Relaxed structures: NaCl

One point defect at a time was put into NaCl: Na vacancy; Cl vacancy; Cl interstitial. The perfect cell has 32 atoms. Its lattice was held, and the atoms relaxed.

A neutral Na vacancy in NaCl (Fm-3m), 32-atom cell, relaxed in r2SCAN (VASP):
{"group": "Im-3m", "cell": {"a": 11.172}, "sites": [["Cl", "8c", 0.25, 0.25, 0.25], ["Cl", "12d", 0, 0.25, 0.5], ["Cl", "12e", 0, 0, 0.2569], ["Na", "6b", 0, 0, 0.5], ["Na", "24h", 0, 0.2466, 0.2466]]}

A neutral Cl vacancy in NaCl (Fm-3m), 32-atom cell, spin-polarized, relaxed in r2SCAN (VASP):
{"group": "Im-3m", "cell": {"a": 11.172}, "sites": [["Cl", "6b", 0, 0, 0.5], ["Cl", "24h", 0, 0.2501, 0.2501], ["Na", "8c", 0.25, 0.25, 0.25], ["Na", "12d", 0, 0.25, 0.5], ["Na", "12e", 0, 0, 0.2494]]}

A neutral Cl interstitial in NaCl (Fm-3m), 32-atom cell, spin-polarized, relaxed in r2SCAN (VASP):
{"group": "R3m", "cell": {"a": 15.8, "c": 9.675}, "sites": [["Cl", "3a", 0, 0, 0.6299], ["Cl", "3a", 0, 0, 0.8828], ["Cl", "9b", 0, 0.5, 0.7567], ["Cl", "9b", 0.0885, 0.1771, 0.4109], ["Cl", "9b", 0.1769, 0.0884, 0.1029], ["Cl", "18c", 0, 0.2484, 0.7568], ["Na", "3a", 0, 0, 0.2577], ["Na", "9b", 0.0909, 0.1818, 0.9334], ["Na", "9b", 0.1667, 0.3335, 0.5905], ["Na", "9b", 0.1819, 0.091, 0.5805], ["Na", "18c", 0, 0.253, 0.257]]}

A neutral Cl interstitial in NaCl (Fm-3m), 32-atom cell, spin-polarized, relaxed in PBEsol (VASP):
{"group": "R3m", "cell": {"a": 15.824, "c": 9.69}, "sites": [["Cl", "3a", 0, 0, 0.6306], ["Cl", "3a", 0, 0, 0.8845], ["Cl", "9b", 0, 0.5, 0.7569], ["Cl", "9b", 0.0881, 0.1763, 0.4119], ["Cl", "9b", 0.1765, 0.0882, 0.102], ["Cl", "18c", 0.0843, 0.4176, 0.4235], ["Na", "3a", 0, 0, 0.2568], ["Na", "9b", 0, 0.5, 0.2569], ["Na", "9b", 0.0911, 0.1822, 0.932], ["Na", "9b", 0.182, 0.091, 0.5812], ["Na", "18c", 0, 0.2525, 0.2569]]}
